BaPbTa2O6 (P4/mmm)

This crystal was derived from BaSrTa2O6 (P4/mmm; itself made from BaTiO3 by substitution) by replacing Sr by Pb.

How was it computed?
We optimised the atoms and lattice with plane-wave r2SCAN in VASP, keeping the symmetry. We then ran the hybrid HSE06 (VASP) on the result. For comparison we relaxed it with the machine-learned potential MACE-MPA-0.

Computing times, on virtual CPUs of a shared AMD EPYC server
Method | k-points | One run
r2SCAN (VASP) | 8×8×4 | 4.7 min on 2 CPUs
r2SCAN+rVV10 (VASP) | 8×8×4 | 5 min on 2 CPUs
mBEEF (VASP) | 8×8×4 | 2.7 min on 4 CPUs
HSE06 (VASP) | 8×8×4 | 37 min on 16 CPUs
MACE-MPA-0 | n/a | under 1 s on 1 CPU
One run is the wall time to compute the 10-atom cell from scratch, at fixed geometry with those k-points, plus any analysis of its bands, orbitals and charges, which differs between methods. HSE06 (VASP) takes its exact exchange from every second k-point along each axis.

HSE06 tends to make a metal's bands too wide and its moments too large, so a GGA is often nearer to measurement. The density of states is a broadened average over interpolated bands, and can be 20% or more from the value at the Fermi level itself.

Where are the atoms?
{"space_group": "P4/mmm (No. 123)", "abc_angstrom": [4.073, 4.073, 8.172], "angles": [90, 90, 90], "sites": [["O", "1a", 0, 0, 0], ["O", "4i", 0, 0.5, 0.2497], ["O", "1b", 0, 0, 0.5], ["Pb", "1d", 0.5, 0.5, 0.5], ["Ba", "1c", 0.5, 0.5, 0], ["Ta", "2g", 0, 0, 0.2509]]}

What does the calculation predict?
Method | Formation energy (eV/atom) | Volume per atom (Å³) | Bulk modulus (GPa) | Density of states at E_F (states/eV per atom)
r2SCAN | −2.706 | 13.56 | n/a | 0.33
HSE06 | n/a | n/a | n/a | 0.21
MACE-MPA-0 | −2.615 | 13.97 | 171 | n/a

It has no band gap in r2SCAN. It has none in HSE06 either.

What is known of its stability?
At 0 K, MACE-MPA-0 finds no imaginary vibration in a supercell of 40 atoms.